Computed properties of Ru2BiPb3 (C2/m)

This crystal was modelled from IrBi2 (C2/m) by replacing Ir by Ru, then relaxing it anew from a structure of space group Pnnm, then replacing 75% of the Bi by Pb in an ordered pattern.

How was it computed?
We optimised the atoms and lattice with plane-wave r2SCAN, keeping the symmetry. For comparison we relaxed it with the hybrid HSE06 and PBEsol.

Computing times, on virtual CPUs of a shared AMD EPYC server
Method | k-points | One run
r2SCAN | 5×5×5 | 2.6 min on 1 CPU
PBEsol | 5×5×5 | 77 s on 1 CPU
HSE06 | 5×5×5 | 77 s on 8 CPUs
HISS | 5×5×5 | 70 s on 8 CPUs
One run is the wall time to compute the 12-atom cell from scratch, at fixed geometry with those k-points, plus any analysis of its bands, orbitals and charges, which differs between methods.

HSE06 tends to make a metal's bands too wide and its moments too large, so a GGA is often nearer to measurement. The density of states is a broadened average over interpolated bands, and can be 20% or more from the value at the Fermi level itself.

Where are the atoms?
The crystal is monoclinic (C2/m). Its primitive cell in POSCAR format:
Ru2BiPb3
1.0
0 0 6.7645
6.6607 0.0096 3.3823
0.013 6.8011 3.3823
Ru Pb Bi
4 6 2
Direct
0.9914 0 0
0.5086 0 0
0.75 0.5 0.5
0.25 0.5 0.5
0.7189 0.2429 0.3151
0.2232 0.2429 0.3151
0.2768 0.7571 0.6849
0.7811 0.7571 0.6849
0.282 0.7469 0.1891
0.218 0.2531 0.8109
0.8046 0.7231 0.1677
0.6954 0.2769 0.8323

What is known of its stability?
At 0 K, PBEsol finds it unstable, with imaginary vibration at the zone centre (down to 45i cm⁻¹). The machine-learned potential PET-MAD-S 1.6 relaxes the crystal into a higher symmetry, or very nearly so. In r2SCAN it is unstable against its elements.

What does the calculation predict?
Property | r2SCAN | HSE06 | PBEsol
Formation energy (eV/atom) | 0.219 | 0.156 | 0.294
Volume per atom (Å³) | 25.54 | 25.19 | 24.38
Bulk modulus (GPa) | 45 | n/a | 44
Density of states within 0.4 eV of E_F (states/eV per atom) | 0.56 | 0.37 | 0.60
Shear modulus (GPa) | 35 | n/a | 32
Debye temperature from elasticity (K) | 196 | n/a | 188

It has no band gap in r2SCAN. It has none in HSE06 or HISS either.